Relaxed structures: SnSi5

Hydrostatic pressure was applied to SnSi5. The atoms and the lattice relaxed at each pressure.

SnSi5 (Imm2), at 0.5 GPa, relaxed in PBEsol (GPAW):
{"group": "Imm2", "cell": {"a": 3.957, "b": 11.868, "c": 5.614}, "sites": [["Si", "2b", 0, 0.5, 0.2836], ["Si", "4d", 0, 0.1781, 0.2337], ["Si", "4d", 0, 0.3309, 0.5001], ["Sn", "2a", 0, 0, 0.4989]]}

SnSi5 (Imm2), at 1 GPa, relaxed in PBEsol (GPAW):
{"group": "Imm2", "cell": {"a": 3.949, "b": 11.845, "c": 5.603}, "sites": [["Si", "2b", 0, 0.5, 0.2837], ["Si", "4d", 0, 0.1781, 0.2337], ["Si", "4d", 0, 0.3309, 0.5001], ["Sn", "2a", 0, 0, 0.4988]]}

SnSi5 (Imm2), at 1.5 GPa, relaxed in PBEsol (GPAW):
{"group": "Imm2", "cell": {"a": 3.941, "b": 11.822, "c": 5.593}, "sites": [["Si", "2b", 0, 0.5, 0.2837], ["Si", "4d", 0, 0.1781, 0.2336], ["Si", "4d", 0, 0.3309, 0.5002], ["Sn", "2a", 0, 0, 0.4986]]}
